Relaxed structures from a DFT study of interstitial Co in HfO2 (Pca21)

They can include metastable forms and reference structures, such as a clean host or a free molecule. Learned potentials proposed many of the starting structures, and made any amorphous part.

A periodic cell (CoHf32O64, charge +3), relaxed in r2SCAN:
97
Lattice="10.4923 0 0 5.2462 -10.0601 0 5.2462 0 -10.1175" pbc="T T T"
Hf 13.312 -6.215 -10.109
O 11.913 -5.199 -8.867
O 9.265 -4.879 -8.885
O 14.537 -4.831 -8.873
O 6.727 -0.178 -8.862
O 11.865 -0.236 -8.88
O 14.546 -9.868 -8.847
O 19.933 -9.835 -8.814
O 17.187 -5.272 -8.849
O 11.162 -7.805 -8.359
O 16.327 -7.82 -8.427
O 5.977 -2.919 -8.361
O 8.582 -2.235 -8.386
O 13.76 -7.175 -8.307
O 11.183 -2.88 -8.314
O 13.83 -2.164 -8.345
O 8.63 -7.376 -8.187
Hf 12.952 -8.875 -7.55
Hf 15.537 -6.155 -7.597
Hf 10.38 -6.015 -7.62
Hf 7.7 -3.88 -7.614
Hf 12.95 -3.833 -7.6
Hf 5.078 -1.324 -7.61
Hf 10.227 -1.227 -7.577
Hf 17.785 -8.88 -7.543
Co 9.84 -8.666 -7.382
O 8.726 -9.9 -6.452
O 11.162 -9.776 -6.549
O 14.01 -10.054 -6.309
O 6.448 -5.179 -6.327
O 11.722 -5.19 -6.32
O 9.088 -4.882 -6.337
O 14.329 -4.812 -6.325
O 11.382 -0.068 -6.31
O 9.841 -7.332 -5.986
O 15.005 -7.234 -5.859
O 7.1 -2.75 -5.904
O 17.557 -7.821 -5.773
O 12.398 -2.811 -5.83
O 9.775 -2.256 -5.772
O 4.545 -2.151 -5.81
O 12.434 -7.849 -5.71
Hf 8.028 -6.197 -5.08
Hf 5.419 -3.847 -5.069
Hf 13.336 -6.197 -5.05
Hf 10.712 -3.864 -5.026
Hf 13.281 -1.197 -5.035
Hf 15.844 -8.808 -4.921
Hf 8.111 -1.334 -4.906
Hf 10.723 -8.723 -4.767
O 6.734 -0.14 -3.887
O 9.351 -9.935 -3.829
O 6.706 -5.244 -3.807
O 11.953 -5.235 -3.785
O 9.304 -4.87 -3.809
O 14.59 -4.857 -3.788
O 11.976 -0.168 -3.803
O 14.606 -9.953 -3.733
O 8.785 -7.335 -3.464
O 13.957 -7.283 -3.315
O 11.272 -2.872 -3.269
O 6.07 -2.828 -3.334
O 3.399 -2.223 -3.303
O 6.059 -7.868 -3.207
O 8.675 -2.245 -3.173
O 11.35 -7.841 -3.088
Hf 7.783 -8.901 -2.558
Hf 13.059 -8.916 -2.487
Hf 5.113 -6.202 -2.505
Hf 10.356 -6.16 -2.496
Hf 7.726 -3.911 -2.511
Hf 13.006 -3.873 -2.521
Hf 5.122 -1.218 -2.549
Hf 10.415 -1.229 -2.48
O 9.136 -9.89 -1.295
O 11.765 -5.259 -1.256
O 6.49 -5.212 -1.267
O 3.861 -4.883 -1.268
O 9.127 -4.856 -1.278
O 1.296 -0.208 -1.294
O 6.519 -0.225 -1.326
O 14.4 -9.901 -1.217
O 7.204 -7.887 -0.753
O 9.775 -7.224 -0.779
O 1.935 -2.861 -0.759
O 4.562 -2.198 -0.785
O 12.463 -7.953 -0.67
O 4.552 -7.234 -0.734
O 7.179 -2.863 -0.733
O 9.825 -2.183 -0.683
Hf 5.496 -8.92 -0.1
Hf 10.652 -8.925 -0.072
Hf 13.298 -6.244 -0.021
Hf 10.706 -3.883 -0.022
Hf 5.426 -3.844 -0.011
Hf 2.822 -1.175 -0.008
Hf 8.039 -1.207 -0.014

A periodic cell (CoHf32O64, charge +3, atomic moments summing to 2 μB), relaxed in r2SCAN:
97
Lattice="10.4923 0 0 5.2462 -10.0601 0 5.2462 0 -10.1175" pbc="T T T"
Hf 10.631 -8.876 -10.068
Hf 16.294 -8.868 -10.094
Hf 18.575 -6.145 -10.105
Hf 10.671 -3.834 -10.114
Hf 13.374 -1.215 -10.097
Co 13.704 -8.659 -9.848
O 14.837 -9.866 -8.972
O 12.386 -9.82 -9.033
O 14.537 -4.844 -8.855
O 20.034 -10.014 -8.816
O 11.902 -5.18 -8.831
O 17.169 -5.165 -8.84
O 9.29 -4.805 -8.841
O 12.164 -0.085 -8.838
O 13.789 -7.256 -8.396
O 8.606 -7.222 -8.361
O 6.022 -2.737 -8.413
O 16.532 -7.823 -8.303
O 11.213 -2.809 -8.336
O 13.832 -2.231 -8.284
O 8.585 -2.137 -8.334
O 11.179 -7.842 -8.228
Hf 10.284 -6.183 -7.564
Hf 15.589 -6.189 -7.591
Hf 7.708 -3.832 -7.583
Hf 10.335 -1.189 -7.554
Hf 18.249 -8.819 -7.471
Hf 12.91 -3.85 -7.537
Hf 5.008 -1.308 -7.433
Hf 12.871 -8.717 -7.279
O 6.384 -0.129 -6.387
O 9.011 -9.931 -6.263
O 14.271 -9.908 -6.348
O 6.43 -5.226 -6.32
O 11.672 -5.227 -6.3
O 14.322 -4.85 -6.325
O 9.035 -4.841 -6.304
O 11.644 -0.165 -6.321
O 14.889 -7.287 -5.911
O 9.69 -7.248 -5.809
O 12.349 -2.866 -5.78
O 7.069 -2.815 -5.843
O 9.735 -2.204 -5.819
O 7.092 -7.87 -5.732
O 4.46 -2.227 -5.705
O 12.29 -7.838 -5.588
Hf 15.853 -8.886 -5.067
Hf 8.01 -1.201 -5.063
Hf 10.559 -8.897 -5.004
Hf 8.015 -6.195 -5.026
Hf 13.277 -6.146 -5.014
Hf 5.407 -3.893 -5.026
Hf 10.616 -3.864 -5.039
Hf 13.21 -1.216 -5.012
O 9.218 -9.892 -3.767
O 14.491 -9.879 -3.81
O 6.637 -5.208 -3.784
O 11.857 -5.249 -3.773
O 9.264 -4.871 -3.786
O 14.498 -4.845 -3.794
O 6.611 -0.21 -3.838
O 11.841 -0.205 -3.811
O 5.939 -7.886 -3.251
O 13.846 -7.208 -3.277
O 11.19 -2.856 -3.268
O 8.57 -2.184 -3.295
O 11.151 -7.948 -3.168
O 8.574 -7.225 -3.239
O 5.95 -2.858 -3.243
O 3.307 -2.178 -3.213
Hf 7.658 -8.933 -2.63
Hf 12.972 -8.911 -2.588
Hf 5.067 -6.206 -2.511
Hf 10.323 -6.224 -2.538
Hf 12.922 -3.876 -2.546
Hf 7.695 -3.833 -2.535
Hf 5.077 -1.184 -2.532
Hf 10.311 -1.166 -2.525
O 8.999 -9.874 -1.273
O 6.478 -5.208 -1.26
O 3.844 -4.823 -1.271
O 9.122 -4.847 -1.286
O 1.172 -0.159 -1.264
O 6.52 -0.233 -1.283
O 14.326 -9.854 -1.245
O 11.688 -5.262 -1.246
O 12.531 -7.819 -0.81
O 12.402 -2.905 -0.766
O 9.799 -2.205 -0.77
O 7.207 -7.816 -0.718
O 4.614 -7.166 -0.702
O 7.198 -2.884 -0.705
O 4.559 -2.164 -0.737
O 9.718 -7.331 -0.575
Hf 8.024 -5.975 -0.004
Hf 10.682 -3.86 -0.012
Hf 2.814 -1.316 -0.028

A periodic cell (CoHf32O64, charge +1), relaxed in r2SCAN:
97
Lattice="10.4923 0 0 5.2462 -10.0601 0 5.2462 0 -10.1175" pbc="T T T"
Hf 10.656 -8.886 -10.078
Hf 16.129 -8.843 -10.087
Hf 18.571 -6.165 -10.109
Hf 10.656 -3.818 -10.111
Hf 15.931 -3.846 -10.11
Hf 8.001 -1.193 -10.064
Hf 13.312 -1.178 -10.108
Co 13.734 -8.596 -9.887
O 11.905 -5.194 -8.853
O 17.162 -5.222 -8.86
O 14.523 -4.86 -8.855
O 9.295 -4.83 -8.851
O 14.601 -9.886 -8.847
O 19.78 -9.869 -8.831
O 6.582 -0.316 -8.773
O 11.97 -0.171 -8.832
O 13.768 -7.309 -8.455
O 11.166 -7.912 -8.282
O 16.494 -7.87 -8.29
O 8.581 -7.196 -8.31
O 5.938 -2.907 -8.273
O 11.203 -2.841 -8.307
O 8.578 -2.182 -8.29
O 13.824 -2.19 -8.306
Hf 10.314 -6.207 -7.577
Hf 15.584 -6.199 -7.595
Hf 7.7 -3.865 -7.574
Hf 12.933 -3.847 -7.564
Hf 5.053 -1.207 -7.566
Hf 10.332 -1.184 -7.556
Hf 12.852 -8.955 -7.516
Hf 18.236 -8.882 -7.54
O 9.068 -9.899 -6.285
O 14.299 -9.902 -6.313
O 6.443 -5.242 -6.335
O 11.694 -5.219 -6.323
O 9.073 -4.856 -6.321
O 14.319 -4.864 -6.339
O 6.418 -0.204 -6.273
O 11.688 -0.185 -6.32
O 14.997 -7.234 -5.857
O 12.378 -7.881 -5.764
O 9.77 -7.22 -5.785
O 7.162 -2.878 -5.762
O 12.402 -2.862 -5.774
O 4.522 -2.2 -5.756
O 9.784 -2.184 -5.774
O 7.161 -7.899 -5.745
Hf 15.887 -8.888 -5.076
Hf 13.283 -6.204 -5.055
Hf 5.411 -3.876 -5.063
Hf 10.647 -8.886 -5.014
Hf 8.043 -6.207 -5.048
Hf 10.655 -3.864 -5.047
Hf 8.032 -1.192 -5.035
Hf 13.28 -1.198 -5.032
O 14.534 -9.871 -3.79
O 6.658 -5.208 -3.799
O 11.909 -5.217 -3.798
O 9.278 -4.84 -3.797
O 14.529 -4.841 -3.8
O 6.664 -0.186 -3.78
O 11.89 -0.197 -3.804
O 9.276 -9.875 -3.746
O 5.95 -7.872 -3.283
O 8.598 -7.202 -3.255
O 13.848 -7.203 -3.275
O 5.949 -2.834 -3.257
O 11.218 -7.884 -3.236
O 11.2 -2.853 -3.249
O 3.33 -2.164 -3.225
O 8.583 -2.157 -3.234
Hf 7.662 -8.882 -2.605
Hf 12.981 -8.894 -2.551
Hf 5.084 -6.195 -2.525
Hf 10.344 -6.198 -2.526
Hf 12.937 -3.857 -2.529
Hf 7.696 -3.834 -2.549
Hf 5.086 -1.191 -2.509
Hf 10.335 -1.165 -2.511
O 14.33 -9.863 -1.254
O 6.461 -5.165 -1.278
O 11.727 -5.202 -1.269
O 3.852 -4.816 -1.269
O 9.107 -4.767 -1.288
O 6.483 -0.189 -1.266
O 1.197 -0.136 -1.257
O 8.991 -9.777 -1.195
O 7.158 -7.756 -0.805
O 12.487 -7.85 -0.757
O 4.577 -7.186 -0.716
O 9.851 -7.134 -0.706
O 1.906 -2.847 -0.724
O 7.162 -2.842 -0.723
O 9.809 -2.151 -0.697
O 4.532 -2.13 -0.713
Hf 8.034 -6.026 -0.04

A periodic cell (CoHf32O64, charge +1, atomic moments summing to 2 μB), relaxed in r2SCAN:
97
Lattice="10.4923 0 0 5.2462 -10.0601 0 5.2462 0 -10.1175" pbc="T T T"
Hf 10.627 -8.869 -10.113
Hf 16.115 -8.9 -10.095
Hf 10.651 -3.829 -10.114
Hf 8.046 -1.248 -10.105
Co 13.698 -8.538 -9.917
O 14.626 -9.916 -8.865
O 17.149 -5.206 -8.858
O 9.283 -4.833 -8.859
O 14.521 -4.822 -8.866
O 6.727 -0.144 -8.857
O 19.822 -9.879 -8.847
O 11.894 -5.185 -8.849
O 11.991 -0.173 -8.844
O 11.189 -7.872 -8.306
O 16.486 -7.874 -8.305
O 8.583 -7.198 -8.323
O 13.791 -7.205 -8.325
O 5.978 -2.834 -8.337
O 11.214 -2.837 -8.317
O 8.593 -2.194 -8.318
O 13.841 -2.174 -8.303
Hf 18.232 -8.873 -7.556
Hf 10.313 -6.196 -7.583
Hf 15.567 -6.2 -7.604
Hf 7.699 -3.863 -7.584
Hf 12.944 -3.833 -7.569
Hf 5.083 -1.182 -7.579
Hf 10.34 -1.187 -7.566
Hf 12.897 -8.871 -7.461
O 9.076 -9.882 -6.313
O 14.31 -9.894 -6.317
O 6.444 -5.224 -6.333
O 11.699 -5.215 -6.325
O 9.071 -4.844 -6.325
O 14.329 -4.842 -6.336
O 6.431 -0.175 -6.311
O 11.697 -0.183 -6.331
O 7.16 -7.89 -5.77
O 9.771 -7.208 -5.792
O 15.003 -7.222 -5.834
O 7.155 -2.857 -5.79
O 12.402 -2.861 -5.778
O 4.535 -2.183 -5.791
O 9.781 -2.183 -5.781
O 12.374 -7.868 -5.727
Hf 15.894 -8.886 -5.081
Hf 8.035 -6.202 -5.055
Hf 13.293 -6.181 -5.054
Hf 5.415 -3.86 -5.063
Hf 10.654 -3.864 -5.052
Hf 13.285 -1.188 -5.061
Hf 10.632 -8.881 -5.027
Hf 8.035 -1.19 -5.043
O 9.266 -9.88 -3.796
O 14.529 -9.872 -3.801
O 6.66 -5.211 -3.799
O 11.897 -5.229 -3.797
O 9.281 -4.85 -3.799
O 14.534 -4.847 -3.804
O 6.655 -0.184 -3.802
O 11.89 -0.203 -3.813
O 5.94 -7.879 -3.309
O 8.589 -7.213 -3.269
O 13.835 -7.201 -3.272
O 11.196 -2.859 -3.253
O 5.958 -2.839 -3.266
O 3.335 -2.183 -3.262
O 11.193 -7.901 -3.222
O 8.582 -2.163 -3.249
Hf 7.66 -8.892 -2.6
Hf 12.971 -8.892 -2.558
Hf 5.081 -6.207 -2.527
Hf 10.316 -6.212 -2.527
Hf 12.941 -3.866 -2.549
Hf 7.689 -3.835 -2.545
Hf 5.075 -1.171 -2.533
Hf 10.332 -1.165 -2.529
O 9.041 -9.879 -1.279
O 14.335 -9.859 -1.265
O 6.438 -5.158 -1.277
O 11.694 -5.229 -1.267
O 3.826 -4.83 -1.276
O 9.091 -4.811 -1.29
O 6.503 -0.22 -1.279
O 1.203 -0.144 -1.268
O 7.066 -7.733 -0.87
O 12.459 -7.864 -0.76
O 4.534 -7.181 -0.728
O 9.768 -7.221 -0.672
O 1.915 -2.872 -0.749
O 7.182 -2.862 -0.711
O 4.548 -2.167 -0.741
O 9.811 -2.162 -0.723
Hf 13.298 -6.174 -0.002
Hf 8.003 -6.04 -0.021
Hf 10.674 -3.855 -0.007
Hf 8.078 -1.19 -0.001

A periodic cell (CoHf32O64, charge -1), relaxed in r2SCAN:
97
Lattice="10.4923 0 0 5.2462 -10.0601 0 5.2462 0 -10.1175" pbc="T T T"
Hf 13.263 -6.253 -10.077
Hf 18.55 -6.227 -10.112
Hf 10.666 -3.869 -10.087
Hf 15.911 -3.879 -10.114
O 19.753 -9.948 -8.96
O 14.511 -9.896 -8.897
O 17.169 -5.253 -8.854
O 6.677 -0.218 -8.928
O 11.859 -0.226 -8.881
O 11.952 -5.156 -8.843
O 9.293 -4.88 -8.848
O 14.554 -4.857 -8.845
O 11.351 -7.696 -8.6
O 16.417 -7.891 -8.335
O 8.598 -7.238 -8.281
O 13.841 -7.222 -8.285
O 5.986 -2.879 -8.327
O 11.197 -2.858 -8.284
O 8.589 -2.2 -8.332
O 13.843 -2.185 -8.32
Co 10.064 -8.634 -7.656
Hf 12.826 -8.907 -7.56
Hf 18.06 -8.901 -7.594
Hf 15.557 -6.208 -7.585
Hf 7.705 -3.878 -7.595
Hf 12.969 -3.838 -7.584
Hf 5.134 -1.165 -7.597
Hf 10.295 -1.171 -7.609
Hf 10.352 -6.187 -7.473
O 14.354 -9.859 -6.355
O 9.125 -9.818 -6.403
O 6.468 -5.234 -6.327
O 11.751 -5.21 -6.295
O 9.101 -4.808 -6.315
O 14.347 -4.828 -6.321
O 6.589 -0.37 -6.275
O 11.711 -0.21 -6.34
O 7.172 -7.9 -5.783
O 15.06 -7.182 -5.759
O 7.194 -2.919 -5.756
O 12.421 -2.853 -5.757
O 4.549 -2.167 -5.785
O 9.803 -2.169 -5.772
O 12.469 -7.89 -5.749
O 9.825 -7.026 -5.519
Hf 10.713 -8.861 -5.134
Hf 15.891 -8.899 -5.073
Hf 5.437 -3.857 -5.063
Hf 8.064 -1.192 -5.063
Hf 13.31 -1.172 -5.076
Hf 8.035 -6.187 -5.03
Hf 13.315 -6.186 -5.043
Hf 10.673 -3.858 -5.043
O 9.286 -9.87 -3.858
O 14.53 -9.886 -3.823
O 6.649 -5.218 -3.773
O 11.913 -5.215 -3.787
O 9.266 -4.804 -3.764
O 14.538 -4.84 -3.79
O 6.666 -0.175 -3.8
O 11.899 -0.205 -3.84
O 5.939 -7.909 -3.271
O 13.822 -7.203 -3.252
O 5.956 -2.855 -3.259
O 3.323 -2.169 -3.266
O 11.203 -7.885 -3.223
O 8.54 -7.181 -3.213
O 11.2 -2.873 -3.243
O 8.566 -2.181 -3.227
Hf 7.707 -8.904 -2.585
Hf 5.086 -1.163 -2.568
Hf 10.313 -1.191 -2.551
Hf 12.933 -8.883 -2.537
Hf 5.076 -6.218 -2.529
Hf 10.304 -6.216 -2.534
Hf 7.695 -3.869 -2.502
Hf 12.95 -3.864 -2.522
O 9.09 -9.885 -1.316
O 14.324 -9.907 -1.325
O 11.69 -5.236 -1.267
O 3.822 -4.866 -1.262
O 1.238 -0.234 -1.325
O 6.456 -0.204 -1.285
O 6.427 -5.237 -1.244
O 9.049 -4.876 -1.239
O 7.187 -7.908 -0.822
O 4.517 -7.244 -0.766
O 4.554 -2.192 -0.752
O 12.414 -7.918 -0.699
O 9.783 -7.215 -0.717
O 1.926 -2.885 -0.724
O 7.159 -2.878 -0.709
O 9.788 -2.204 -0.745
Hf 5.453 -8.92 -0.096
Hf 10.64 -8.91 -0.025
Hf 2.816 -1.19 -0.035
Hf 8.044 -1.19 -0.02

A periodic cell (CoHf32O64, charge -1, atomic moments summing to 1.9 μB), relaxed in r2SCAN:
97
Lattice="10.4923 0 0 5.2462 -10.0601 0 5.2462 0 -10.1175" pbc="T T T"
Hf 16.064 -8.894 -10.098
Hf 18.564 -6.199 -10.1
Hf 10.627 -3.792 -10.101
Hf 15.938 -3.841 -10.1
Hf 8.007 -1.098 -10.07
Hf 10.845 -8.879 -10.018
Co 13.613 -8.491 -9.961
O 14.61 -9.936 -8.86
O 19.773 -9.856 -8.854
O 17.142 -5.244 -8.851
O 14.5 -4.813 -8.858
O 11.953 -0.193 -8.851
O 11.872 -5.211 -8.835
O 9.272 -4.825 -8.844
O 6.523 -0.438 -8.727
O 16.471 -7.897 -8.298
O 8.563 -7.175 -8.278
O 13.816 -7.188 -8.322
O 11.198 -2.863 -8.288
O 8.574 -2.198 -8.283
O 13.807 -2.181 -8.295
O 11.142 -7.907 -8.201
O 5.905 -2.95 -8.241
Hf 12.866 -8.944 -7.583
Hf 18.235 -8.893 -7.584
Hf 10.303 -6.183 -7.56
Hf 15.557 -6.207 -7.604
Hf 7.679 -3.861 -7.575
Hf 12.938 -3.858 -7.564
Hf 5.032 -1.21 -7.556
Hf 10.328 -1.199 -7.562
O 9.08 -9.89 -6.312
O 14.322 -9.901 -6.342
O 6.449 -5.246 -6.306
O 11.7 -5.216 -6.306
O 9.073 -4.842 -6.313
O 14.325 -4.849 -6.316
O 6.432 -0.201 -6.268
O 11.716 -0.204 -6.344
O 7.182 -7.907 -5.78
O 9.784 -7.199 -5.771
O 15.025 -7.215 -5.821
O 7.167 -2.876 -5.751
O 12.407 -2.863 -5.769
O 9.791 -2.182 -5.755
O 12.405 -7.872 -5.734
O 4.529 -2.208 -5.733
Hf 15.897 -8.897 -5.121
Hf 8.041 -6.211 -5.054
Hf 8.031 -1.172 -5.058
Hf 13.295 -1.192 -5.05
Hf 10.678 -8.868 -5.035
Hf 13.311 -6.215 -5.029
Hf 5.421 -3.886 -5.031
Hf 10.667 -3.862 -5.031
O 9.284 -9.885 -3.81
O 14.535 -9.869 -3.823
O 6.697 -5.214 -3.766
O 11.928 -5.214 -3.779
O 14.572 -4.868 -3.763
O 9.297 -4.845 -3.79
O 6.67 -0.183 -3.778
O 11.888 -0.208 -3.828
O 5.939 -7.885 -3.377
O 8.623 -7.223 -3.299
O 11.217 -7.886 -3.225
O 13.852 -7.205 -3.226
O 11.199 -2.86 -3.235
O 5.955 -2.833 -3.245
O 3.327 -2.174 -3.239
O 8.58 -2.155 -3.245
Hf 7.666 -8.877 -2.628
Hf 12.988 -8.902 -2.535
Hf 5.131 -6.262 -2.457
Hf 10.329 -6.206 -2.52
Hf 12.95 -3.851 -2.497
Hf 7.691 -3.815 -2.522
Hf 5.07 -1.161 -2.519
Hf 10.328 -1.155 -2.525
O 14.341 -9.893 -1.301
O 9.093 -9.799 -1.3
O 11.708 -5.219 -1.258
O 6.421 -5.088 -1.255
O 9.091 -4.797 -1.285
O 1.235 -0.17 -1.3
O 6.499 -0.206 -1.272
O 3.83 -4.835 -1.246
O 7.043 -7.592 -1.079
O 12.457 -7.875 -0.738
O 4.563 -7.194 -0.663
O 9.797 -7.175 -0.694
O 1.906 -2.842 -0.706
O 7.168 -2.824 -0.696
O 9.808 -2.167 -0.708
O 4.525 -2.129 -0.727
Hf 8.004 -6.037 -0.01
Hf 8.088 -1.15 -0.004

A periodic cell (CoHf32O64, atomic moments summing to 1.1 μB), relaxed in r2SCAN:
97
Lattice="10.4923 0 0 5.2462 -10.0601 0 5.2462 0 -10.1175" pbc="T T T"
Hf 13.282 -6.228 -10.107
O 14.51 -9.877 -8.873
O 19.786 -9.858 -8.891
O 11.934 -5.156 -8.87
O 17.155 -5.225 -8.866
O 9.277 -4.806 -8.887
O 14.539 -4.842 -8.863
O 6.654 -0.17 -8.88
O 11.863 -0.221 -8.875
O 11.295 -7.722 -8.503
O 16.405 -7.88 -8.351
O 8.562 -7.185 -8.307
O 13.824 -7.208 -8.303
O 5.971 -2.858 -8.319
O 11.2 -2.86 -8.302
O 8.566 -2.171 -8.309
O 13.839 -2.157 -8.321
Hf 12.889 -8.896 -7.561
Hf 18.03 -8.897 -7.577
Hf 15.555 -6.198 -7.594
Hf 10.357 -6.055 -7.61
Hf 7.687 -3.858 -7.593
Hf 12.976 -3.827 -7.592
Hf 5.11 -1.159 -7.565
Hf 10.297 -1.177 -7.603
Co 9.928 -8.52 -7.417
O 9.05 -9.918 -6.338
O 14.34 -9.869 -6.335
O 6.471 -5.244 -6.34
O 11.732 -5.209 -6.325
O 9.107 -4.832 -6.342
O 14.339 -4.845 -6.334
O 6.571 -0.366 -6.255
O 11.672 -0.206 -6.325
O 7.139 -7.899 -5.779
O 12.449 -7.911 -5.761
O 9.807 -7.217 -5.811
O 15.046 -7.2 -5.78
O 7.199 -2.929 -5.751
O 12.422 -2.866 -5.776
O 4.552 -2.202 -5.778
O 9.803 -2.186 -5.784
Hf 10.743 -8.949 -5.052
Hf 8.056 -6.214 -5.08
Hf 13.308 -6.209 -5.057
Hf 5.438 -3.877 -5.061
Hf 8.077 -1.214 -5.054
Hf 15.884 -8.901 -5.049
Hf 10.682 -3.858 -5.047
Hf 13.297 -1.199 -5.048
O 9.307 -9.904 -3.811
O 14.541 -9.903 -3.797
O 6.677 -5.249 -3.803
O 11.923 -5.228 -3.801
O 9.296 -4.862 -3.81
O 14.544 -4.86 -3.804
O 6.692 -0.208 -3.77
O 11.917 -0.204 -3.814
O 8.596 -7.224 -3.296
O 13.84 -7.219 -3.264
O 11.212 -2.874 -3.252
O 5.952 -7.914 -3.248
O 11.224 -7.89 -3.248
O 5.959 -2.882 -3.246
O 3.339 -2.191 -3.25
O 8.595 -2.209 -3.237
Hf 7.722 -8.9 -2.572
Hf 12.954 -8.889 -2.519
Hf 5.088 -6.217 -2.536
Hf 10.329 -6.217 -2.536
Hf 7.706 -3.883 -2.532
Hf 12.957 -3.874 -2.527
Hf 5.092 -1.191 -2.532
Hf 10.328 -1.201 -2.534
O 9.083 -9.883 -1.287
O 14.338 -9.89 -1.285
O 6.455 -5.226 -1.268
O 11.704 -5.228 -1.275
O 3.841 -4.855 -1.279
O 9.074 -4.862 -1.27
O 1.232 -0.213 -1.296
O 6.46 -0.194 -1.271
O 7.18 -7.891 -0.795
O 4.527 -7.221 -0.752
O 12.404 -7.9 -0.72
O 9.777 -7.214 -0.741
O 1.928 -2.87 -0.725
O 7.173 -2.853 -0.731
O 4.546 -2.168 -0.722
O 9.797 -2.182 -0.724
Hf 5.451 -8.899 -0.087
Hf 10.636 -8.907 -0.027
Hf 13.288 -6.217 -0.009
Hf 10.675 -3.865 -0.003
Hf 5.435 -3.84 -0.019
Hf 2.796 -1.175 -0.006
Hf 8.052 -1.179 -0.004

A periodic cell (CoHf32O64, charge +2, atomic moments summing to 1 μB), relaxed in r2SCAN:
97
Lattice="10.4923 0 0 5.2462 -10.0601 0 5.2462 0 -10.1175" pbc="T T T"
Hf 10.614 -8.877 -10.083
Hf 16.196 -8.865 -10.084
Hf 18.568 -6.158 -10.106
Hf 10.659 -3.823 -10.11
Hf 8.012 -1.278 -10.085
Hf 13.328 -1.202 -10.105
Co 13.748 -8.604 -9.899
O 14.66 -9.865 -8.873
O 17.166 -5.197 -8.852
O 14.53 -4.864 -8.853
O 19.841 -9.896 -8.816
O 11.907 -5.179 -8.845
O 9.296 -4.824 -8.849
O 12.022 -0.154 -8.828
O 6.758 -0.123 -8.842
O 13.754 -7.312 -8.459
O 11.176 -7.879 -8.275
O 16.51 -7.858 -8.297
O 8.592 -7.203 -8.325
O 5.991 -2.824 -8.344
O 11.219 -2.82 -8.323
O 8.596 -2.175 -8.312
O 13.85 -2.197 -8.304
Hf 10.309 -6.197 -7.568
Hf 15.592 -6.197 -7.594
Hf 7.71 -3.858 -7.573
Hf 12.935 -3.834 -7.553
Hf 5.076 -1.203 -7.55
Hf 10.342 -1.181 -7.554
Hf 18.247 -8.867 -7.519
Hf 12.862 -8.875 -7.407
O 9.061 -9.893 -6.269
O 14.293 -9.907 -6.312
O 6.436 -5.23 -6.337
O 11.694 -5.218 -6.315
O 9.063 -4.85 -6.313
O 14.323 -4.858 -6.337
O 6.41 -0.178 -6.288
O 11.681 -0.177 -6.318
O 14.961 -7.254 -5.887
O 9.752 -7.221 -5.784
O 7.141 -2.86 -5.79
O 12.395 -2.861 -5.773
O 4.52 -2.197 -5.779
O 9.777 -2.19 -5.79
O 7.14 -7.886 -5.747
O 12.349 -7.868 -5.706
Hf 15.88 -8.887 -5.071
Hf 5.408 -3.872 -5.062
Hf 10.612 -8.886 -4.993
Hf 8.033 -6.203 -5.039
Hf 13.282 -6.18 -5.043
Hf 10.644 -3.863 -5.045
Hf 8.031 -1.203 -5.033
Hf 13.271 -1.201 -5.032
O 14.525 -9.874 -3.789
O 6.649 -5.206 -3.799
O 11.886 -5.236 -3.789
O 9.277 -4.854 -3.79
O 14.516 -4.841 -3.806
O 6.653 -0.193 -3.79
O 11.879 -0.202 -3.805
O 9.261 -9.885 -3.733
O 5.942 -7.874 -3.278
O 8.587 -7.212 -3.251
O 13.843 -7.205 -3.279
O 11.198 -2.856 -3.253
O 5.954 -2.838 -3.265
O 8.582 -2.171 -3.25
O 11.195 -7.904 -3.204
O 3.332 -2.18 -3.235
Hf 7.648 -8.893 -2.608
Hf 12.978 -8.899 -2.56
Hf 5.073 -6.193 -2.529
Hf 10.326 -6.213 -2.521
Hf 12.931 -3.871 -2.546
Hf 7.696 -3.841 -2.549
Hf 5.09 -1.2 -2.519
Hf 10.327 -1.169 -2.515
O 6.456 -5.177 -1.273
O 11.704 -5.233 -1.258
O 3.841 -4.818 -1.271
O 9.103 -4.801 -1.285
O 6.485 -0.207 -1.268
O 1.176 -0.135 -1.255
O 14.318 -9.865 -1.245
O 8.96 -9.806 -1.188
O 7.156 -7.773 -0.776
O 12.499 -7.847 -0.762
O 4.578 -7.177 -0.722
O 9.786 -7.226 -0.654
O 1.907 -2.88 -0.749
O 7.171 -2.857 -0.724
O 9.809 -2.171 -0.717
O 4.538 -2.14 -0.724
Hf 8.011 -6.007 -0.032
Hf 10.674 -3.863 0
